Relaxed structures: Pb3Sn2S3Se2

One point defect at a time was put into Pb3Sn2S3Se2: Sn-on-Se antisite (site 1 of 2); Pb vacancy (site 2 of 3). The perfect cell has 30 atoms. Its lattice was held, and the atoms relaxed.

A neutral Sn-on-Se antisite (site 1 of 2) in Pb3Sn2S3Se2 (Cm), 30-atom cell, relaxed in PBEsol (VASP):
30
Lattice="-6.2773 -3.6242 0 -6.2773 3.6242 0 2.0924 -1.2081 -17.0912" pbc="T T T"
Se -6.266 -3.617 -15.455
Se -8.371 -0.014 -15.455
Se -4.204 0.011 -15.457
Pb -8.371 -2.405 -13.584
Pb -4.195 -2.421 -13.584
Pb -6.285 1.213 -13.581
S -6.285 -1.196 -11.948
S -2.12 -1.192 -11.919
S -4.2 2.417 -11.948
Pb -8.37 0.001 -10.217
Pb -4.178 -0.004 -10.164
Pb -0.001 0 -10.217
S -4.178 -2.404 -8.571
S -2.1 1.196 -8.571
S -6.353 1.252 -8.54
Sn -6.275 -1.27 -6.887
Sn -10.407 -1.179 -6.887
Sn -2.032 -1.243 -6.895
Se -8.354 0.005 -5.268
Sn -4.178 -0.004 -5.276
Se 0.004 -0.016 -5.268
Pb -4.192 -2.382 -3.338
Pb -6.247 1.191 -3.283
Pb -2.125 1.198 -3.338
S -2.108 -1.199 -1.655
S -6.243 -1.183 -1.634
S -4.189 2.374 -1.634
Sn -4.188 0.002 -0.067
Sn -8.368 -0.001 -0.046
Sn 0.002 0 -0.046

A neutral Pb vacancy (site 2 of 3) in Pb3Sn2S3Se2 (Cm), 30-atom cell, relaxed in PBEsol (VASP):
29
Lattice="-6.2773 -3.6242 0 -6.2773 3.6242 0 2.0924 -1.2081 -17.0912" pbc="T T T"
Se -4.183 -0.001 -15.577
Se -6.276 -3.609 -15.464
Se -8.382 -0.009 -15.464
Pb -4.184 -2.383 -13.498
Pb -6.263 1.2 -13.502
Pb -2.12 1.191 -13.498
S -2.01 -1.256 -11.953
S -6.376 -1.252 -11.946
S -10.474 -1.101 -11.946
Pb -8.365 -0.002 -10.228
Pb 0.004 -0.003 -10.228
S -6.367 1.26 -8.451
S -4.23 -2.613 -8.4
S -8.222 -2.279 -8.4
Sn -6.255 -1.186 -6.984
Sn -2.075 -1.218 -6.983
Sn -4.193 2.385 -6.984
Se -6.263 -3.596 -5.288
Se -8.387 -0.026 -5.288
Se -4.166 -0.011 -5.117
Pb -4.177 -2.415 -3.363
Pb -6.287 1.213 -3.364
Pb -2.09 1.201 -3.363
S -6.257 -1.176 -1.695
S -2.101 -1.203 -1.692
S -4.203 2.383 -1.695
Sn -4.187 0.001 -0.067
Sn -8.373 0.007 -0.037
Sn -0.007 -0.001 -0.037
